Relaxed structures: Ga3Bi

Films of Ga3Bi with (0001) faces were cut to different thicknesses. Each has the bulk's composition, and bare surfaces. The in-plane lattice was held at the bulk's, and all atoms relaxed.

Ga3Bi (P63/mmc), relaxed in r2SCAN (GPAW) (doubtful: it relaxed to a cell whose proportions differ from the given one's by over 8%):
{"group": "P6_3/mmc", "cell": {"a": 6.927, "c": 4.341}, "sites": [["Bi", "2c", "1/3", "2/3", 0.25], ["Ga", "6h", 0.151, 0.3019, 0.75]]}

The (0001) surface of Ga3Bi (P63/mmc), 4.6 Å film, relaxed in PBEsol (GPAW):
8
Lattice="6.5777 0 0 -3.2889 5.6965 0 0 0 15.307" pbc="T T F"
Bi 0 3.798 6.069
Ga 1.849 1.067 6.661
Ga 4.729 1.067 6.661
Ga 3.289 3.562 6.661
Ga 0 2.135 8.646
Ga -1.44 4.629 8.646
Ga 1.44 4.629 8.646
Bi 3.289 1.899 9.238

The (0001) surface of Ga3Bi (P63/mmc), 4.6 Å film, relaxed in r2SCAN (GPAW):
8
Lattice="6.9164 0 0 -3.4582 5.9898 0 0 0 15.307" pbc="T T F"
Bi 0 3.993 6
Ga 2.024 1.169 6.781
Ga 4.892 1.169 6.781
Ga 3.458 3.652 6.781
Ga 0 2.338 8.526
Ga -1.434 4.821 8.526
Ga 1.434 4.821 8.526
Bi 3.458 1.997 9.307

The (0001) surface of Ga3Bi (P63/mmc), 6.9 Å film, relaxed in PBEsol (GPAW):
12
Lattice="6.5777 0 0 -3.2889 5.6965 0 0 0 17.6139" pbc="T T F"
Ga 1.507 0.87 6.454
Ga 5.071 0.87 6.454
Ga 3.289 3.957 6.454
Bi 0 3.798 6.604
Ga 0 1.736 8.807
Bi 3.289 1.899 8.807
Ga -1.785 4.828 8.807
Ga 1.785 4.828 8.807
Bi 0 3.798 11.01
Ga 1.507 0.87 11.16
Ga 5.071 0.87 11.16
Ga 3.289 3.957 11.16

The (0001) surface of Ga3Bi (P63/mmc), 6.9 Å film, relaxed in r2SCAN (GPAW):
12
Lattice="6.9164 0 0 -3.4582 5.9898 0 0 0 17.6139" pbc="T T F"
Ga 1.52 0.878 6.566
Ga 5.396 0.878 6.566
Ga 3.458 4.235 6.566
Bi 0 3.993 6.959
Ga 0 1.686 8.807
Bi 3.458 1.997 8.807
Ga -1.998 5.147 8.807
Ga 1.998 5.147 8.807
Bi 0 3.993 10.655
Ga 1.52 0.878 11.048
Ga 5.396 0.878 11.048
Ga 3.458 4.235 11.048

The (0001) surface of Ga3Bi (P63/mmc), 9.2 Å film, relaxed in PBEsol (GPAW):
16
Lattice="6.5777 0 0 -3.2889 5.6965 0 0 0 19.9209" pbc="T T F"
Bi 0 3.798 6.511
Ga 1.851 1.069 6.621
Ga 4.727 1.069 6.621
Ga 3.289 3.559 6.621
Ga 0 1.64 8.646
Ga -1.869 4.877 8.646
Ga 1.869 4.877 8.646
Bi 3.289 1.899 9.229
Bi 0 3.798 10.692
Ga 1.42 0.82 11.275
Ga 5.158 0.82 11.275
Ga 3.289 4.057 11.275
Ga 0 2.138 13.3
Ga -1.438 4.628 13.3
Ga 1.438 4.628 13.3
Bi 3.289 1.899 13.41

The (0001) surface of Ga3Bi (P63/mmc), 9.2 Å film, relaxed in r2SCAN (GPAW):
16
Lattice="6.9164 0 0 -3.4582 5.9898 0 0 0 19.9209" pbc="T T F"
Bi 0 3.993 6.572
Ga 2.09 1.207 6.78
Ga 4.826 1.207 6.78
Ga 3.458 3.576 6.78
Ga 0 1.639 8.547
Ga -2.038 5.17 8.547
Ga 2.038 5.17 8.547
Bi 3.458 1.997 9.516
Bi 0 3.993 10.405
Ga 1.42 0.82 11.373
Ga 5.497 0.82 11.373
Ga 3.458 4.35 11.373
Ga 0 2.414 13.141
Ga -1.368 4.783 13.141
Ga 1.368 4.783 13.141
Bi 3.458 1.997 13.349

The (0001) surface of Ga3Bi (P63/mmc), 11.5 Å film, relaxed in PBEsol (GPAW):
20
Lattice="6.5777 0 0 -3.2889 5.6965 0 0 0 22.2279" pbc="T T F"
Ga 1.721 0.994 6.524
Ga 4.856 0.994 6.524
Ga 3.289 3.709 6.524
Bi 0 3.798 6.504
Ga 0 1.729 8.74
Ga -1.792 4.832 8.74
Ga 1.792 4.832 8.74
Bi 3.289 1.899 9.019
Ga 1.394 0.805 11.114
Ga 5.184 0.805 11.114
Bi 0 3.798 11.114
Ga 3.289 4.087 11.114
Bi 3.289 1.899 13.209
Ga 0 1.729 13.487
Ga -1.792 4.832 13.487
Ga 1.792 4.832 13.487
Ga 1.721 0.994 15.704
Ga 4.856 0.994 15.704
Ga 3.289 3.709 15.704
Bi 0 3.798 15.724

The (0001) surface of Ga3Bi (P63/mmc), 11.5 Å film, relaxed in r2SCAN (GPAW):
20
Lattice="6.9164 0 0 -3.4582 5.9898 0 0 0 22.2279" pbc="T T F"
Bi 0 3.993 6.744
Ga 2.022 1.168 6.766
Ga 4.894 1.168 6.766
Ga 3.458 3.655 6.766
Ga 0 1.749 8.719
Ga -1.943 5.115 8.719
Ga 1.943 5.115 8.719
Bi 3.458 1.997 9.309
Ga 1.382 0.798 11.114
Ga 5.534 0.798 11.114
Bi 0 3.993 11.114
Ga 3.458 4.394 11.114
Bi 3.458 1.997 12.919
Ga 0 1.749 13.509
Ga -1.943 5.115 13.509
Ga 1.943 5.115 13.509
Ga 2.022 1.168 15.462
Ga 4.894 1.168 15.462
Ga 3.458 3.655 15.462
Bi 0 3.993 15.484
